Relaxed structures: Pb4CdS5

Films of Pb4CdS5 were cut with (001), (010) or (100) faces. Each has the bulk's composition, and bare surfaces. Indices refer to the conventional cell of the ordered crystal (Immm). The in-plane lattice was held at the bulk's, and all atoms relaxed.

The (001) surface of Pb4CdS5 (Immm), 10.3 Å film, relaxed in HSE06:
10
Lattice="4.1149 0 0 0 5.9268 0 0 0 21.3538" pbc="T T F"
S 2.057 0 6.582
Pb 2.057 2.963 6.74
Pb 0 0 8.525
S 0 2.963 8.709
S 2.057 0 10.677
Cd 2.057 2.963 10.677
S 0 2.963 12.645
Pb 0 0 12.828
Pb 2.057 2.963 14.613
S 2.057 0 14.772

The (001) surface of Pb4CdS5 (Immm), 10.3 Å film, relaxed in PBEsol:
10
Lattice="4.0762 0 0 0 5.8602 0 0 0 21.3538" pbc="T T F"
S 2.038 0 6.659
Pb 2.038 2.93 6.764
Pb 0 0 8.574
S 0 2.93 8.719
S 2.038 0 10.677
Cd 2.038 2.93 10.677
S 0 2.93 12.635
Pb 0 0 12.78
Pb 2.038 2.93 14.59
S 2.038 0 14.694

The (001) surface of Pb4CdS5 (Immm), 10.3 Å film, relaxed in r2SCAN:
10
Lattice="4.116 0 0 0 5.929 0 0 0 21.3538" pbc="T T F"
S 2.058 0 6.579
Pb 2.058 2.965 6.736
Pb 0 0 8.529
S 0 2.965 8.719
S 2.058 0 10.677
Cd 2.058 2.965 10.677
S 0 2.965 12.635
Pb 0 0 12.825
Pb 2.058 2.965 14.618
S 2.058 0 14.775

The (010) surface of Pb4CdS5 (Immm), 11.7 Å film, relaxed in HSE06:
40
Lattice="4.1149 0 0 0 20.7818 0 0 0 21.7902" pbc="T T F"
Pb 2.057 2.036 6.222
Pb 2.057 18.746 6.222
S 0 0 6.33
S 0 4.304 6.474
Pb 2.057 6.339 6.525
Pb 2.057 14.443 6.525
S 0 16.477 6.474
S 0 8.645 6.926
S 0 12.137 6.926
Cd 2.057 10.391 7.169
S 2.057 1.879 8.888
S 2.057 18.902 8.888
Cd 0 0 9.024
Pb 0 4.071 9.175
S 2.057 6.16 9.208
S 2.057 14.622 9.208
Pb 0 16.711 9.175
Pb 0 8.305 9.623
Pb 0 12.477 9.623
S 2.057 10.391 9.967
S 0 0 11.823
Pb 2.057 2.086 12.167
Pb 2.057 18.696 12.167
S 0 4.231 12.582
Pb 2.057 6.32 12.615
Pb 2.057 14.462 12.615
S 0 16.551 12.582
Cd 2.057 10.391 12.767
S 0 8.512 12.902
S 0 12.27 12.902
Cd 0 0 14.621
S 2.057 1.746 14.865
S 2.057 19.036 14.865
Pb 0 4.052 15.265
S 2.057 6.087 15.316
S 2.057 14.695 15.316
Pb 0 16.73 15.265
S 2.057 10.391 15.46
Pb 0 8.355 15.568
Pb 0 12.427 15.568

The (010) surface of Pb4CdS5 (Immm), 11.7 Å film, relaxed in PBEsol:
40
Lattice="4.0762 0 0 0 20.5158 0 0 0 21.7902" pbc="T T F"
Pb 2.038 2.044 6.326
Pb 2.038 18.472 6.326
S 0 0 6.472
S 0 4.239 6.519
S 0 16.277 6.519
Pb 2.038 6.277 6.612
Pb 2.038 14.239 6.612
S 0 8.528 6.915
S 0 11.988 6.915
Cd 2.038 10.258 7.184
S 2.038 1.867 9.01
S 2.038 18.649 9.01
Cd 0 0 9.109
Pb 0 4.011 9.26
S 2.038 6.093 9.319
S 2.038 14.423 9.319
Pb 0 16.505 9.26
Pb 0 8.202 9.649
Pb 0 12.314 9.649
S 2.038 10.258 9.962
S 0 0 11.828
Pb 2.038 2.056 12.141
Pb 2.038 18.46 12.141
S 0 4.165 12.471
Pb 2.038 6.247 12.53
Pb 2.038 14.269 12.53
S 0 16.351 12.471
Cd 2.038 10.258 12.681
S 0 8.391 12.78
S 0 12.125 12.78
Cd 0 0 14.606
S 2.038 1.73 14.876
S 2.038 18.786 14.876
Pb 0 3.981 15.178
Pb 0 16.534 15.178
S 2.038 6.019 15.271
S 2.038 10.258 15.318
S 2.038 14.497 15.271
Pb 0 8.214 15.464
Pb 0 12.302 15.464

The (010) surface of Pb4CdS5 (Immm), 11.7 Å film, relaxed in r2SCAN:
40
Lattice="4.116 0 0 0 20.8113 0 0 0 21.7902" pbc="T T F"
Pb 2.058 2.044 6.207
Pb 2.058 18.767 6.207
S 0 0 6.336
S 0 4.307 6.482
Pb 2.058 6.35 6.525
Pb 2.058 14.461 6.525
S 0 16.504 6.482
S 0 8.657 6.936
S 0 12.155 6.936
Cd 2.058 10.406 7.188
S 2.058 1.881 8.883
S 2.058 18.931 8.883
Cd 0 0 9.027
Pb 0 4.064 9.195
S 2.058 6.166 9.217
S 2.058 14.645 9.217
Pb 0 16.747 9.195
Pb 0 8.308 9.644
Pb 0 12.504 9.644
S 2.058 10.406 9.987
S 0 0 11.803
Pb 2.058 2.098 12.146
Pb 2.058 18.713 12.146
S 0 4.24 12.573
Pb 2.058 6.342 12.595
Pb 2.058 14.47 12.595
S 0 16.572 12.573
Cd 2.058 10.406 12.763
S 0 8.525 12.908
S 0 12.286 12.908
Cd 0 0 14.603
S 2.058 1.749 14.854
S 2.058 19.062 14.854
Pb 0 4.056 15.266
S 2.058 6.098 15.308
S 2.058 14.713 15.308
Pb 0 16.756 15.266
S 2.058 10.406 15.454
Pb 0 8.361 15.583
Pb 0 12.45 15.583

The (100) surface of Pb4CdS5 (Immm), 8.2 Å film, relaxed in HSE06:
40
Lattice="20.7818 0 0 0 5.9268 0 0 0 19.114" pbc="T T F"
Pb 2.164 2.963 6.216
Pb 18.618 2.963 6.216
S 2.235 0 6.299
S 18.546 0 6.299
Pb 6.289 2.963 6.259
Pb 14.493 2.963 6.259
S 6.283 0 6.489
S 14.499 0 6.489
S 10.391 0 6.636
Cd 10.391 2.963 7.128
Cd 0 0 7.268
S 0 2.963 7.873
S 4.193 2.963 8.023
S 16.589 2.963 8.023
Pb 4.209 0 8.232
Pb 16.573 0 8.232
S 8.171 2.963 8.177
S 12.61 2.963 8.177
Pb 8.292 0 8.356
Pb 12.49 0 8.356
Pb 2.099 2.963 10.758
Pb 18.683 2.963 10.758
S 2.22 0 10.937
S 18.562 0 10.937
Pb 6.182 2.963 10.882
Pb 14.6 2.963 10.882
S 6.198 0 11.091
S 14.584 0 11.091
S 10.391 0 11.241
Cd 10.391 2.963 11.846
Cd 0 0 11.986
S 0 2.963 12.477
S 4.108 2.963 12.625
S 16.674 2.963 12.625
S 8.155 2.963 12.815
S 12.626 2.963 12.815
Pb 4.102 0 12.855
Pb 8.227 0 12.898
Pb 12.555 0 12.898
Pb 16.68 0 12.855

The (100) surface of Pb4CdS5 (Immm), 8.2 Å film, relaxed in PBEsol:
40
Lattice="20.5158 0 0 0 5.8602 0 0 0 19.114" pbc="T T F"
S 2.155 0 6.425
S 18.361 0 6.425
Pb 2.107 2.93 6.396
Pb 6.244 2.93 6.4
Pb 14.271 2.93 6.4
Pb 18.409 2.93 6.396
S 6.223 0 6.493
S 14.293 0 6.493
S 10.258 0 6.657
Cd 10.258 2.93 7.208
Cd 0 0 7.58
S 0 2.93 8.135
S 4.158 2.93 8.182
S 16.358 2.93 8.182
Pb 4.189 0 8.298
Pb 16.327 0 8.298
Pb 8.199 0 8.42
Pb 12.317 0 8.42
S 8.099 2.93 8.37
S 12.417 2.93 8.37
S 2.159 0 10.744
S 18.357 0 10.744
Pb 2.059 2.93 10.694
Pb 18.457 2.93 10.694
Pb 6.069 2.93 10.816
Pb 14.447 2.93 10.816
S 6.1 0 10.932
S 14.416 0 10.932
S 10.258 0 10.979
Cd 10.258 2.93 11.534
Cd 0 0 11.906
S 0 2.93 12.457
S 4.035 2.93 12.621
S 16.48 2.93 12.621
Pb 4.013 0 12.714
Pb 8.151 0 12.718
Pb 12.365 0 12.718
Pb 16.502 0 12.714
S 8.103 2.93 12.689
S 12.412 2.93 12.689

The (100) surface of Pb4CdS5 (Immm), 8.2 Å film, relaxed in r2SCAN:
40
Lattice="20.8113 0 0 0 5.929 0 0 0 19.114" pbc="T T F"
Pb 2.128 2.965 6.286
Pb 6.309 2.965 6.286
Pb 14.502 2.965 6.286
Pb 18.683 2.965 6.286
S 2.193 0 6.424
S 18.618 0 6.424
S 6.292 0 6.492
S 14.52 0 6.492
S 10.406 0 6.634
Cd 10.406 2.965 7.135
Cd 0 0 7.526
S 0 2.965 8.017
S 4.201 2.965 8.047
S 16.61 2.965 8.047
S 8.2 2.965 8.23
S 12.612 2.965 8.23
Pb 4.236 0 8.281
Pb 16.575 0 8.281
Pb 8.309 0 8.374
Pb 12.502 0 8.374
Pb 2.097 2.965 10.74
Pb 18.714 2.965 10.74
Pb 6.17 2.965 10.833
Pb 14.642 2.965 10.833
S 2.206 0 10.884
S 18.605 0 10.884
S 6.205 0 11.067
S 10.406 0 11.097
S 14.607 0 11.067
Cd 10.406 2.965 11.588
Cd 0 0 11.979
S 0 2.965 12.48
S 4.114 2.965 12.622
S 16.697 2.965 12.622
S 8.213 2.965 12.69
S 12.599 2.965 12.69
Pb 4.096 0 12.828
Pb 8.277 0 12.828
Pb 12.534 0 12.828
Pb 16.715 0 12.828
